Relaxed structures: Hf

Superlattices of Hf and Zr were built with (0001) interfaces. Each has n planes of Hf and then n of Zr, and n was varied. Each stands free: its atoms and lattice relaxed, so the two kinds of layer share one in-plane lattice. The two pure crystals are given unstrained, in the same structure.

Hf (P63/mmc), relaxed in PBE (VASP):
{"group": "P6_3/mmc", "cell": {"a": 3.202, "c": 5.055}, "sites": [["Hf", "2c", "1/3", "2/3", 0.25]]}

HfZr (P-6m2), 1 + 1 superlattice, relaxed in PBE (VASP):
{"group": "P-6m2", "cell": {"a": 3.215, "c": 5.121}, "sites": [["Hf", "1d", "1/3", "2/3", 0.5], ["Zr", "1e", "2/3", "1/3", 0]]}

HfZr (P-3m1), 2 + 2 superlattice, relaxed in PBE (VASP):
{"group": "P-3m1", "cell": {"a": 3.214, "c": 10.249}, "sites": [["Hf", "2d", "1/3", "2/3", 0.6226], ["Zr", "2d", "1/3", "2/3", 0.1277]]}

HfZr (P-6m2), 3 + 3 superlattice, relaxed in PBE (VASP):
{"group": "P-6m2", "cell": {"a": 3.214, "c": 15.373}, "sites": [["Hf", "1f", "2/3", "1/3", 0.5], ["Hf", "2h", "1/3", "2/3", 0.336], ["Zr", "1c", "1/3", "2/3", 0], ["Zr", "2i", "2/3", "1/3", 0.1694]]}
